Relaxed structures: Mg2Ga

Films of Mg2Ga with (10-10) faces were cut to different thicknesses. Each has the bulk's composition, and bare surfaces. Indices refer to the conventional cell of the ordered crystal (R32). On the hexagonal axes of the simpler crystal in which Mg and Ga aren't told apart, (10-10) is of the type {11-20}. The in-plane lattice was held at the bulk's, and all atoms relaxed.

Mg2Ga (R32), relaxed in PBEsol:
{"group": "R32", "cell": {"a": 5.334, "c": 14.627}, "sites": [["Ga", "6c", 0, 0, 0.3343], ["Mg", "3a", 0, 0, 0], ["Mg", "9e", 0, 0.6707, 0.5]]}

The (10-10) surface of Mg2Ga (R32), 4.6 Å film, relaxed in PBEsol:
18
Lattice="5.3337 0 0 0 14.6257 0 0 0 16.1184" pbc="T T F"
Mg 2.829 9.834 6.238
Mg 0.97 7.307 6.429
Mg 0.879 12.351 6.442
Mg 1.062 2.446 6.469
Ga 2.56 4.894 6.644
Ga 2.33 14.619 7.055
Ga 5.32 9.847 7.611
Mg 3.645 7.399 8.047
Mg 3.645 2.352 8.072
Mg 5.241 4.875 8.059
Mg 3.574 12.188 8.059
Ga 5.32 14.529 8.507
Ga 2.33 9.757 9.063
Ga 2.56 4.857 9.474
Mg 1.062 7.304 9.649
Mg 0.97 2.444 9.69
Mg 0.879 12.025 9.676
Mg 2.829 14.542 9.88

The (10-10) surface of Mg2Ga (R32), 6.2 Å film, relaxed in PBEsol:
24
Lattice="5.3337 0 0 0 14.6257 0 0 0 17.658" pbc="T T F"
Mg 1.008 7.28 6.449
Mg 1.048 2.271 6.501
Mg 0.964 12.417 6.581
Mg 2.598 9.83 6.725
Ga 2.621 0.002 6.834
Ga 2.503 4.812 6.837
Mg 5.222 4.831 7.844
Ga 5.276 9.819 7.9
Mg 3.609 2.388 8.009
Mg 3.616 7.328 7.975
Ga 5.227 0.02 8.066
Mg 3.644 12.254 8.107
Mg 0.943 2.487 9.649
Ga 2.56 4.855 9.592
Mg 0.978 7.247 9.551
Mg 0.949 12.173 9.683
Mg 2.555 0.044 9.814
Ga 2.609 9.682 9.758
Ga 5.17 0.063 10.821
Ga 5.288 4.873 10.824
Mg 5.265 9.671 10.933
Mg 3.63 7.084 11.077
Mg 3.715 2.604 11.157
Mg 3.675 12.221 11.209

The (10-10) surface of Mg2Ga (R32), 6.2 Å film, relaxed in r2SCAN:
24
Lattice="5.3479 0 0 0 14.5983 0 0 0 17.658" pbc="T T F"
Mg 1.028 7.251 6.437
Mg 1.054 2.228 6.518
Mg 0.984 12.447 6.611
Ga 2.673 0.005 6.807
Ga 2.505 4.794 6.801
Mg 2.565 9.819 6.787
Mg 5.239 4.814 7.842
Ga 5.264 9.812 7.84
Mg 3.608 2.394 8.011
Mg 3.633 7.312 7.963
Ga 5.221 0.022 8.106
Mg 3.66 12.232 8.132
Mg 0.987 7.232 9.526
Mg 0.934 2.472 9.647
Ga 2.547 4.844 9.552
Mg 0.96 12.153 9.695
Mg 2.565 0.052 9.816
Ga 2.591 9.652 9.818
Ga 5.179 0.072 10.857
Ga 5.347 4.862 10.851
Mg 5.239 9.646 10.871
Mg 3.657 7.017 11.047
Mg 3.728 2.638 11.14
Mg 3.701 12.214 11.221

The (10-10) surface of Mg2Ga (R32), 7.7 Å film, relaxed in PBEsol:
30
Lattice="5.3337 0 0 0 14.6257 0 0 0 19.1975" pbc="T T F"
Mg 2.715 9.792 6.421
Mg 1.022 7.279 6.514
Mg 0.967 12.316 6.467
Mg 1.01 2.415 6.589
Ga 2.476 0.022 6.85
Ga 2.465 4.883 7.107
Ga 0.04 9.839 7.769
Mg 3.632 12.203 7.947
Ga 5.266 0.007 8.021
Mg 3.601 2.399 7.963
Mg 3.667 7.443 8.026
Mg 5.173 4.883 8.238
Ga 2.539 9.812 9.362
Mg 0.9 12.227 9.535
Mg 2.711 0 9.599
Mg 1.017 7.313 9.599
Mg 0.9 2.399 9.663
Ga 2.539 4.814 9.836
Mg 5.173 9.743 10.96
Mg 3.667 7.183 11.172
Mg 3.601 12.227 11.235
Ga 5.266 14.619 11.177
Mg 3.632 2.423 11.25
Ga 0.04 4.787 11.428
Ga 2.465 9.743 12.09
Ga 2.476 14.604 12.348
Mg 1.01 12.211 12.608
Mg 0.967 2.309 12.73
Mg 1.022 7.347 12.683
Mg 2.715 4.834 12.777

The (10-10) surface of Mg2Ga (R32), 9.2 Å film, relaxed in PBEsol:
36
Lattice="5.3337 0 0 0 14.6257 0 0 0 20.7371" pbc="T T F"
Mg 1.034 7.32 6.462
Mg 2.692 9.857 6.493
Mg 0.911 12.372 6.464
Mg 0.989 2.357 6.567
Ga 2.406 0.012 6.997
Ga 2.492 4.868 7.007
Ga 0.063 9.851 7.835
Mg 3.582 2.379 8.002
Mg 5.197 4.866 8.013
Mg 3.669 7.426 7.957
Mg 3.603 12.245 8.026
Ga 5.22 0.02 8.258
Mg 1.003 7.252 9.524
Ga 2.648 9.766 9.485
Mg 0.916 12.237 9.55
Mg 0.933 2.461 9.669
Ga 2.637 4.851 9.729
Mg 2.674 0.017 9.864
Mg 0.007 9.733 10.873
Ga 5.304 4.899 11.008
Mg 3.599 7.29 11.068
Mg 3.669 2.499 11.213
Mg 3.583 12.139 11.187
Ga 5.315 14.61 11.252
Ga 2.553 9.731 12.479
Mg 2.53 4.885 12.724
Mg 0.916 7.371 12.736
Mg 0.936 12.132 12.711
Mg 1.002 2.324 12.781
Ga 2.73 14.525 12.902
Ga 5.158 4.882 13.73
Ga 5.073 9.738 13.74
Mg 3.655 7.393 14.17
Mg 0.026 14.519 14.244
Mg 3.701 2.431 14.275
Mg 3.578 12.004 14.273

The (10-10) surface of Mg2Ga (R32), 9.2 Å film, relaxed in r2SCAN:
36
Lattice="5.3479 0 0 0 14.5983 0 0 0 20.7371" pbc="T T F"
Mg 1.066 7.329 6.48
Mg 2.701 9.869 6.51
Mg 0.923 12.398 6.486
Mg 0.998 2.37 6.591
Ga 2.381 0.045 7.044
Ga 2.496 4.881 7.024
Ga 0.069 9.873 7.754
Mg 3.587 2.39 8.026
Mg 5.204 4.87 8.011
Mg 3.706 7.45 7.966
Mg 3.614 12.244 8.046
Ga 5.21 0.035 8.289
Mg 1.022 7.222 9.518
Ga 2.634 9.743 9.479
Mg 0.918 12.222 9.547
Mg 0.938 2.465 9.672
Ga 2.651 4.839 9.733
Mg 2.665 0.026 9.913
Mg 5.339 9.706 10.824
Ga 5.325 4.893 11.004
Mg 3.612 7.267 11.065
Mg 3.696 2.51 11.219
Mg 3.592 12.109 11.19
Ga 5.308 14.588 11.258
Ga 2.536 9.697 12.448
Mg 2.53 4.862 12.726
Mg 0.913 7.342 12.711
Mg 0.94 12.087 12.691
Mg 1.032 2.282 12.771
Ga 2.743 14.458 12.983
Ga 5.17 4.851 13.713
Ga 5.055 9.687 13.693
Mg 3.672 7.362 14.146
Mg 0.027 14.461 14.227
Mg 3.74 2.404 14.257
Mg 3.597 11.933 14.252
